Relaxed structures: SrCaMgPAs

Biaxial strain was applied to SrCaMgPAs in the (100) plane. Positive strain is tensile. Indices refer to the conventional cell of the ordered crystal (Cmc21). The atoms and the rest of the lattice relaxed, so that the only stress is the imposed one.

SrCaMgPAs (Cmc21), relaxed in HSE06 (VASP):
{"group": "Cmc2_1", "cell": {"a": 4.309, "b": 16.62, "c": 7.255}, "sites": [["As", "4a", 0, 0.4402, 0.4562], ["Ca", "4a", 0, 0.0336, 0.6622], ["Mg", "4a", 0, 0.4046, 0.8243], ["P", "4a", 0, 0.1677, 0.4142], ["Sr", "4a", 0, 0.2046, 0.9982]]}

SrCaMgPAs (Cmc21), +1.2% biaxial strain in the (100) plane, relaxed in HSE06 (VASP):
{"group": "Cmc2_1", "cell": {"a": 4.282, "b": 16.82, "c": 7.342}, "sites": [["As", "4a", 0, 0.4412, 0.4575], ["Ca", "4a", 0, 0.0352, 0.6613], ["Mg", "4a", 0, 0.4047, 0.8229], ["P", "4a", 0, 0.1681, 0.4133], ["Sr", "4a", 0, 0.2045, 0.0002]]}

SrCaMgPAs (Cmc21), +1.2% biaxial strain in the (100) plane, relaxed in PBEsol (VASP):
{"group": "Cmc2_1", "cell": {"a": 4.262, "b": 16.721, "c": 7.227}, "sites": [["As", "4a", 0, 0.4408, 0.4553], ["Ca", "4a", 0, 0.0345, 0.6611], ["Mg", "4a", 0, 0.404, 0.8241], ["P", "4a", 0, 0.1692, 0.4169], ["Sr", "4a", 0, 0.2041, 0.9978]]}

SrCaMgPAs (Cmc21), +1.2% biaxial strain in the (100) plane, relaxed in r2SCAN (VASP):
{"group": "Cmc2_1", "cell": {"a": 4.287, "b": 16.853, "c": 7.325}, "sites": [["As", "4a", 0, 0.4415, 0.4579], ["Ca", "4a", 0, 0.0348, 0.6621], ["Mg", "4a", 0, 0.4047, 0.8234], ["P", "4a", 0, 0.1678, 0.4138], ["Sr", "4a", 0, 0.2041, 0.9979]]}

SrCaMgPAs (Cmc21), +1.2% biaxial strain in the (100) plane, relaxed in mBEEF (VASP):
{"group": "Cmc2_1", "cell": {"a": 4.287, "b": 16.822, "c": 7.404}, "sites": [["As", "4a", 0, 0.4416, 0.4591], ["Ca", "4a", 0, 0.0364, 0.662], ["Mg", "4a", 0, 0.4053, 0.8219], ["P", "4a", 0, 0.1676, 0.4096], ["Sr", "4a", 0, 0.2049, 0.0025]]}

SrCaMgPAs (Cmc21), +2.4% biaxial strain in the (100) plane, relaxed in HSE06 (VASP):
{"group": "Cmc2_1", "cell": {"a": 4.256, "b": 17.019, "c": 7.429}, "sites": [["As", "4a", 0, 0.4422, 0.0413], ["Ca", "4a", 0, 0.0366, 0.8395], ["Mg", "4a", 0, 0.4048, 0.6784], ["P", "4a", 0, 0.1684, 0.0877], ["Sr", "4a", 0, 0.2044, 0.4979]]}

SrCaMgPAs (Cmc21), +2.4% biaxial strain in the (100) plane, relaxed in PBEsol (VASP):
{"group": "Cmc2_1", "cell": {"a": 4.234, "b": 16.919, "c": 7.313}, "sites": [["As", "4a", 0, 0.4417, 0.4567], ["Ca", "4a", 0, 0.036, 0.6604], ["Mg", "4a", 0, 0.4042, 0.8226], ["P", "4a", 0, 0.1695, 0.4158], ["Sr", "4a", 0, 0.2041, 0.9997]]}

SrCaMgPAs (Cmc21), +2.4% biaxial strain in the (100) plane, relaxed in r2SCAN (VASP):
{"group": "Cmc2_1", "cell": {"a": 4.261, "b": 17.053, "c": 7.412}, "sites": [["As", "4a", 0, 0.4425, 0.4591], ["Ca", "4a", 0, 0.0363, 0.6612], ["Mg", "4a", 0, 0.4048, 0.8221], ["P", "4a", 0, 0.1681, 0.4129], ["Sr", "4a", 0, 0.204, 0.9998]]}

SrCaMgPAs (Cmc21), +2.4% biaxial strain in the (100) plane, relaxed in mBEEF (VASP):
{"group": "Cmc2_1", "cell": {"a": 4.266, "b": 17.022, "c": 7.492}, "sites": [["As", "4a", 0, 0.4423, 0.4599], ["Ca", "4a", 0, 0.0368, 0.6616], ["Mg", "4a", 0, 0.4053, 0.8211], ["P", "4a", 0, 0.1677, 0.4087], ["Sr", "4a", 0, 0.2048, 0.0038]]}

SrCaMgPAs (Cmc21), +3.6% biaxial strain in the (100) plane, relaxed in HSE06 (VASP):
{"group": "Cmc2_1", "cell": {"a": 4.233, "b": 17.219, "c": 7.516}, "sites": [["As", "4a", 0, 0.443, 0.4598], ["Ca", "4a", 0, 0.0378, 0.6597], ["Mg", "4a", 0, 0.4048, 0.8205], ["P", "4a", 0, 0.1687, 0.4113], ["Sr", "4a", 0, 0.2043, 0.0039]]}

SrCaMgPAs (Cmc21), +3.6% biaxial strain in the (100) plane, relaxed in PBEsol (VASP):
{"group": "Cmc2_1", "cell": {"a": 4.209, "b": 17.117, "c": 7.399}, "sites": [["As", "4a", 0, 0.4426, 0.0421], ["Ca", "4a", 0, 0.0374, 0.8403], ["Mg", "4a", 0, 0.4044, 0.6789], ["P", "4a", 0, 0.1698, 0.0854], ["Sr", "4a", 0, 0.2041, 0.4983]]}

SrCaMgPAs (Cmc21), +3.6% biaxial strain in the (100) plane, relaxed in r2SCAN (VASP):
{"group": "Cmc2_1", "cell": {"a": 4.238, "b": 17.253, "c": 7.499}, "sites": [["As", "4a", 0, 0.4433, 0.4602], ["Ca", "4a", 0, 0.0375, 0.6604], ["Mg", "4a", 0, 0.4048, 0.8209], ["P", "4a", 0, 0.1684, 0.4119], ["Sr", "4a", 0, 0.204, 0.0017]]}

SrCaMgPAs (Cmc21), +3.6% biaxial strain in the (100) plane, relaxed in mBEEF (VASP):
{"group": "Cmc2_1", "cell": {"a": 4.243, "b": 17.221, "c": 7.579}, "sites": [["As", "4a", 0, 0.4432, 0.4609], ["Ca", "4a", 0, 0.0384, 0.6615], ["Mg", "4a", 0, 0.4053, 0.8197], ["P", "4a", 0, 0.1681, 0.4076], ["Sr", "4a", 0, 0.2047, 0.0054]]}

SrCaMgPAs (Cmc21), +3.6% biaxial strain in the (100) plane, other dimensions held, relaxed in HSE06 (VASP):
{"group": "Cmc2_1", "cell": {"a": 4.309, "b": 17.219, "c": 7.516}, "sites": [["As", "4a", 0, 0.4426, 0.0404], ["Ca", "4a", 0, 0.0364, 0.8405], ["Mg", "4a", 0, 0.4049, 0.6785], ["P", "4a", 0, 0.1678, 0.0892], ["Sr", "4a", 0, 0.2044, 0.4962]]}

SrCaMgPAs (Cmc21), +3.6% biaxial strain in the (100) plane, other dimensions held, relaxed in PBEsol (VASP):
{"group": "Cmc2_1", "cell": {"a": 4.291, "b": 17.117, "c": 7.399}, "sites": [["As", "4a", 0, 0.4422, 0.4575], ["Ca", "4a", 0, 0.0359, 0.6596], ["Mg", "4a", 0, 0.4044, 0.8223], ["P", "4a", 0, 0.1688, 0.4141], ["Sr", "4a", 0, 0.2042, 0.0015]]}

SrCaMgPAs (Cmc21), +3.6% biaxial strain in the (100) plane, other dimensions held, relaxed in r2SCAN (VASP):
{"group": "Cmc2_1", "cell": {"a": 4.314, "b": 17.253, "c": 7.499}, "sites": [["As", "4a", 0, 0.4429, 0.4599], ["Ca", "4a", 0, 0.0361, 0.6602], ["Mg", "4a", 0, 0.4049, 0.822], ["P", "4a", 0, 0.1675, 0.4114], ["Sr", "4a", 0, 0.2041, 0.0016]]}

SrCaMgPAs (Cmc21), +3.6% biaxial strain in the (100) plane, other dimensions held, relaxed in mBEEF (VASP):
{"group": "Cmc2_1", "cell": {"a": 4.319, "b": 17.221, "c": 7.579}, "sites": [["As", "4a", 0, 0.4428, 0.4605], ["Ca", "4a", 0, 0.0365, 0.6613], ["Mg", "4a", 0, 0.4053, 0.8209], ["P", "4a", 0, 0.167, 0.4073], ["Sr", "4a", 0, 0.2048, 0.0051]]}
